Relaxed structures: NbCo2

One point defect at a time was put into NbCo2: Co vacancy; Nb-on-Co antisite. The perfect cell has 24 atoms. Its lattice was held, and the atoms relaxed.

A neutral Co vacancy in NbCo2 (Fd-3m), 24-atom cell, spin-polarized, relaxed in PBE (VASP):
{"group": "R-3m", "cell": {"a": 9.501, "c": 11.636}, "sites": [["Co", "9d", 0, 0.5, 0.5], ["Co", "18f", 0, 0.2504, 0], ["Co", "18h", 0.0824, 0.1647, 0.6614], ["Nb", "6c", 0, 0, 0.1251], ["Nb", "18h", 0.0006, 0.5003, 0.8748]]}

A neutral Nb-on-Co antisite in NbCo2 (Fd-3m), 24-atom cell, spin-polarized, relaxed in PBE (VASP):
{"group": "R-3m", "cell": {"a": 9.501, "c": 11.636}, "sites": [["Co", "9d", 0, 0.5, 0.5], ["Co", "18f", 0, 0.2489, 0], ["Co", "18h", 0.0853, 0.1706, 0.6684], ["Nb", "3b", 0, 0, 0.5], ["Nb", "6c", 0, 0, 0.1226], ["Nb", "18h", 0.014, 0.507, 0.8749]]}
